Crystal record: BaPb2Br5Cl (Cm)

This crystal was built from CaPb2Br6 (C2/m) by replacing 16.7% of the Br by Cl in an ordered pattern, then replacing Ca by Ba.

How was it computed?
Our DFT code relaxed the cell in r2SCAN, with our DFT code's soft PAW datasets, plane waves to 500 eV, Gaussian smearing of 0.02 eV. That geometry also served for the hybrid HSE06 (VASP). A copy was also relaxed with PBEsol (our DFT code).

Computing times, on virtual CPUs of a shared AMD EPYC server
Method | k-points | One run
r2SCAN (our DFT code) | 6×3×6 | 1.8 min on 1 CPU
PBEsol (our DFT code) | 6×3×6 | 77 s on 1 CPU
r2SCAN+D3(BJ) (VASP) | 6×3×6 | not given
SCAN+rVV10 (VASP) | 6×3×6 | not given
DD-r2SCANH (our DFT code) | 3×2×3 | 2.5 min on 1 CPU
HSE06 (VASP) | 3×2×3 | not given
One run is the wall time to compute the 9-atom cell from scratch, at fixed geometry with those k-points, plus any analysis of its bands, orbitals and charges, which differs between methods. One run of DD-r2SCANH (our DFT code) leaves out the run for its permittivity.

Spin-orbit coupling is left out of the properties listed below, though the crystal holds Pb. The formation energy's elemental references include the Br2 molecule.

Where are the atoms?
The crystal is monoclinic (Cm). Its primitive cell in POSCAR format:
BaPb2Br5Cl
1.0
0 4.802 0
-0.1789 0 7.6401
8.9179 -2.401 1.2418
Ba Cl Br Pb
1 1 5 2
Direct
0.0216 0.9325 0.0433
0.1806 0.0594 0.3613
0.8354 0.0011 0.6708
0.1489 0.5597 0.2979
0.8242 0.4984 0.6483
0.4712 0.6944 0.9423
0.5252 0.2111 0.0505
0.3077 0.7484 0.6155
0.6851 0.2951 0.3701

What is known of its stability?
At 0 K, r2SCAN finds no imaginary vibration at the zone centre.

What does the calculation predict?
Property | Method and value
Band gap (eV) | r2SCAN gives 3.68, HSE06 gives 4.21, PBEsol gives 3.20
Formation energy (eV/atom) | r2SCAN gives −1.691, PBEsol gives −1.498
Volume per atom (Å³) | r2SCAN gives 36.47, PBEsol gives 34.97
Mean static permittivity | r2SCAN gives 16.9, PBEsol gives 14.6
Bulk modulus (GPa) | PBEsol gives 20

In r2SCAN the gap is indirect; the valence edge is mainly Br p; the conduction edge is mainly Pb p.